Relaxed structures: BiTeI

In BiTeI, a fraction x of the Bi atoms was replaced by Sb. Every composition used one cell of 12 atoms with 4 of these sites, and the atoms and the lattice relaxed.

BiTeI (P3m1), relaxed in r2SCAN+D4 (our DFT code):
{"group": "P3m1", "cell": {"a": 4.374, "c": 7.059}, "sites": [["Bi", "1b", "1/3", "2/3", 0.0007], ["I", "1a", 0, 0, 0.7035], ["Te", "1c", "2/3", "1/3", 0.2406]]}

BiTeI (P3m1), relaxed in HSE06+D3(BJ) (our DFT code):
{"group": "P3m1", "cell": {"a": 4.284, "c": 6.724}, "sites": [["Bi", "1a", 0, 0, 0.999], ["I", "1c", "2/3", "1/3", 0.3099], ["Te", "1b", "1/3", "2/3", 0.7465]]}

Bi3SbTe4I4 (P3m1), relaxed in rVV10 (our DFT code):
{"group": "P3m1", "cell": {"a": 8.83, "c": 6.865}, "sites": [["Bi", "3d", 0.0016, 0.5008, 0.9992], ["I", "1c", "2/3", "1/3", 0.6844], ["I", "3d", 0.1661, 0.3323, 0.6918], ["Sb", "1a", 0, 0, 0.0124], ["Te", "1b", "1/3", "2/3", 0.2531], ["Te", "3d", 0.3277, 0.1639, 0.252]]}

Bi3SbTe4I4 (P3m1), relaxed in HSE06+D3(BJ) (our DFT code):
{"group": "P3m1", "cell": {"a": 8.518, "c": 6.713}, "sites": [["Bi", "3d", 0.5009, 0.0018, 0.9977], ["I", "1b", "1/3", "2/3", 0.6839], ["I", "3d", 0.3318, 0.1659, 0.6925], ["Sb", "1a", 0, 0, 0.0121], ["Te", "1c", "2/3", "1/3", 0.254], ["Te", "3d", 0.1635, 0.327, 0.2528]]}

Bi3SbTe4I4 (P3m1), relaxed in LDA (CP2K):
{"group": "P3m1", "cell": {"a": 8.599, "c": 6.691}, "sites": [["Bi", "3d", 0.5006, 0.0012, 0.0005], ["I", "1b", "1/3", "2/3", 0.3152], ["I", "3d", 0.3309, 0.1654, 0.3086], ["Sb", "1a", 0, 0, 0.9932], ["Te", "1c", "2/3", "1/3", 0.7444], ["Te", "3d", 0.1638, 0.3277, 0.747]]}

BiSbTe2I2 (Pm), relaxed in r2SCAN+D3(BJ) (our DFT code):
{"group": "Pm", "cell": {"a": 6.977, "b": 4.314, "c": 7.476, "beta": 90.03}, "sites": [["Bi", "1b", 0.9938, 0.5, 0.5015], ["I", "1a", 0.6971, 0, 0.3329], ["I", "1b", 0.7054, 0.5, 0.8347], ["Sb", "1a", 0.0087, 0, 0.9976], ["Te", "1a", 0.2423, 0, 0.6729], ["Te", "1b", 0.242, 0.5, 0.1605]]}

BiSbTe2I2 (Pm), relaxed in rVV10 (our DFT code):
{"group": "Pm", "cell": {"a": 6.853, "b": 4.392, "c": 7.609, "beta": 90.02}, "sites": [["Bi", "1b", 0.9963, 0.5, 0.5012], ["I", "1a", 0.6861, 0, 0.3322], ["I", "1b", 0.6941, 0.5, 0.8352], ["Sb", "1a", 0.0094, 0, 0.998], ["Te", "1a", 0.2523, 0, 0.6721], ["Te", "1b", 0.2512, 0.5, 0.1613]]}

BiSbTe2I2 (Pm), relaxed in r2SCAN+D4 (our DFT code):
{"group": "Pm", "cell": {"a": 7.026, "b": 4.322, "c": 7.492, "beta": 90.03}, "sites": [["Bi", "1b", 0.9936, 0.5, 0.5015], ["I", "1a", 0.6992, 0, 0.3331], ["I", "1b", 0.7075, 0.5, 0.8345], ["Sb", "1a", 0.0087, 0, 0.9975], ["Te", "1a", 0.2403, 0, 0.6729], ["Te", "1b", 0.2401, 0.5, 0.1605]]}

BiSbTe2I2 (Pm), relaxed in HSE06+D3(BJ) (our DFT code):
{"group": "Pm", "cell": {"a": 6.699, "b": 4.232, "c": 7.336, "beta": 90.0}, "sites": [["Bi", "1b", 0.9943, 0.5, 0.5014], ["I", "1a", 0.686, 0, 0.3316], ["I", "1b", 0.6953, 0.5, 0.8359], ["Sb", "1a", 0.0085, 0, 0.9978], ["Te", "1a", 0.2532, 0, 0.6728], ["Te", "1b", 0.252, 0.5, 0.1605]]}

BiSbTe2I2 (Pm), relaxed in LDA (CP2K):
{"group": "Pm", "cell": {"a": 6.677, "b": 4.277, "c": 7.412, "beta": 90.01}, "sites": [["Bi", "1b", 0.0022, 0.5, 0.5009], ["I", "1a", 0.3133, 0, 0.3309], ["I", "1b", 0.3065, 0.5, 0.8363], ["Sb", "1a", 0.9949, 0, 0.9986], ["Te", "1a", 0.7455, 0, 0.6722], ["Te", "1b", 0.7481, 0.5, 0.1612]]}

BiSb3Te4I4 (P3m1), relaxed in rVV10 (our DFT code):
{"group": "P3m1", "cell": {"a": 8.739, "c": 6.839}, "sites": [["Bi", "1b", "1/3", "2/3", 0.0068], ["I", "1c", "2/3", "1/3", 0.3032], ["I", "3d", 0.1657, 0.3315, 0.3117], ["Sb", "3d", 0.3351, 0.1675, 0.9937], ["Te", "1a", 0, 0, 0.7496], ["Te", "3d", 0.5026, 0.0052, 0.7485]]}

BiSb3Te4I4 (P3m1), relaxed in HSE06+D3(BJ) (our DFT code):
{"group": "P3m1", "cell": {"a": 8.418, "c": 6.682}, "sites": [["Bi", "1c", "2/3", "1/3", 0.9909], ["I", "1a", 0, 0, 0.6985], ["I", "3d", 0.0027, 0.5013, 0.6888], ["Sb", "3d", 0.1657, 0.3314, 0.005], ["Te", "1b", "1/3", "2/3", 0.251], ["Te", "3d", 0.3275, 0.1637, 0.2524]]}

BiSb3Te4I4 (P3m1), relaxed in LDA (CP2K):
{"group": "P3m1", "cell": {"a": 8.514, "c": 6.662}, "sites": [["Bi", "1b", "1/3", "2/3", 0.0039], ["I", "1c", "2/3", "1/3", 0.3042], ["I", "3d", 0.1652, 0.3304, 0.3112], ["Sb", "3d", 0.3346, 0.1673, 0.9967], ["Te", "1a", 0, 0, 0.7493], ["Te", "3d", 0.5027, 0.0053, 0.7467]]}

SbTeI (P3m1), relaxed in r2SCAN+D4 (our DFT code):
{"group": "P3m1", "cell": {"a": 4.273, "c": 6.983}, "sites": [["I", "1a", 0, 0, 0.7042], ["Sb", "1b", "1/3", "2/3", 0.0011], ["Te", "1c", "2/3", "1/3", 0.2394]]}

SbTeI (P3m1), relaxed in HSE06+D3(BJ) (our DFT code):
{"group": "P3m1", "cell": {"a": 4.184, "c": 6.664}, "sites": [["I", "1b", "1/3", "2/3", 0.3081], ["Sb", "1a", 0, 0, 0.9986], ["Te", "1c", "2/3", "1/3", 0.7487]]}
